Crystal record: Gd3GaP3 (Pnma)

The starting structure is that of Ca3AlAs3 (Pnma), with Ca replaced by Gd, As replaced by P, and Al replaced by Ga.

Method
VASP relaxed the atoms and the lattice in PBE+U, with PBE PAW potentials (P, Ga_d, Gd), a 520 eV cutoff, Gaussian smearing of 0.1 eV, U = 6 eV on Gd f and 2×7×2 k-points along the computed cell's own vectors. The spins are collinear and spin–orbit coupling is left out, so no moment has an orbital part. An atom's moment is the part within a sphere round it, so the atoms' moments needn't add up to the cell's. In a test, a search of spin orders like the one below ended with antiparallel spins for three in four known antiferromagnets, and with parallel ones for seven in eight ferromagnets.

Computing times, on virtual CPUs of a shared server
Method | k-points | Work | Runs | Total CPU time
PBE+U (VASP) | 2×7×2 | 1 cell of 28 atoms, relaxed | 4 | 96 h
A total includes any relaxation, mostly from another method's geometry, and further runs for band edges, spin states, other properties or references, whose cells and meshes can differ.

The PBE+U formation energy is against the pure elements, each relaxed by the same method, and has no fitted corrections. In a test on known compounds, such values lay typically 0.05 eV per atom from measured enthalpies, and over 0.18 in one case of ten. It doesn't show whether the crystal is stable against other compounds.

Structure
The crystal is orthorhombic (Pnma). Its 28-atom cell in extended XYZ format, in Å:
28
Lattice="11.5103 0 0 0 3.8781 0 0 0 14.4039" pbc="T T T"
P 10.743 2.909 8.84
P 0.767 0.97 5.563
P 4.988 2.909 12.765
P 6.522 0.97 1.639
P 10.084 2.909 1.068
P 1.427 0.97 13.336
P 4.329 2.909 6.134
P 7.182 0.97 8.27
P 8.68 2.909 5.036
P 2.831 0.97 9.368
P 2.924 2.909 2.166
P 8.586 0.97 12.238
Ga 5.6 2.909 2.939
Ga 5.911 0.97 11.465
Ga 0.155 0.97 10.141
Ga 11.355 2.909 4.263
Gd 3.992 0.97 0.261
Gd 9.747 0.97 6.941
Gd 7.519 2.909 14.143
Gd 8.242 2.909 10.108
Gd 10.826 2.909 12.807
Gd 0.685 0.97 1.597
Gd 5.07 2.909 8.799
Gd 6.44 0.97 5.605
Gd 9.023 0.97 2.906
Gd 2.487 2.909 11.498
Gd 3.268 0.97 4.296
Gd 1.764 2.909 7.463

Spin moments in μB, in the same order of atoms:
PBE+U: −0.05 −0.05 −0.05 −0.05 −0.09 −0.09 −0.09 −0.09 −0.06 −0.06 −0.06 −0.06 −0.01 −0.01 −0.01 −0.01 6.94 6.94 6.94 6.97 6.98 6.98 6.98 6.98 6.97 6.97 6.97 6.94

Results
Property | Method and value
Net spin moment of the 28-atom cell | PBE+U gives 87.40 μB
Formation energy | PBE+U gives −1.085 eV/atom
Volume | PBE+U gives 22.96 Å³ per atom

In PBE+U the state given has parallel spins, and no gap or one of under 0.1 eV. Its spins started with sizes of 7 μB on Gd. The crystal was first relaxed from a start with parallel spins, and two other patterns of signs were then tried at that geometry. The first state is the one given. The nearest other had antiparallel spins that don't cancel, with a net moment of 73.16 μB for this cell, and lay 4 meV per atom of Gd above it. So small a difference leaves the true order open. The relaxation kept the symmetry of the atoms and their starting spins. Any distortions of under 0.02 Å were then averaged out.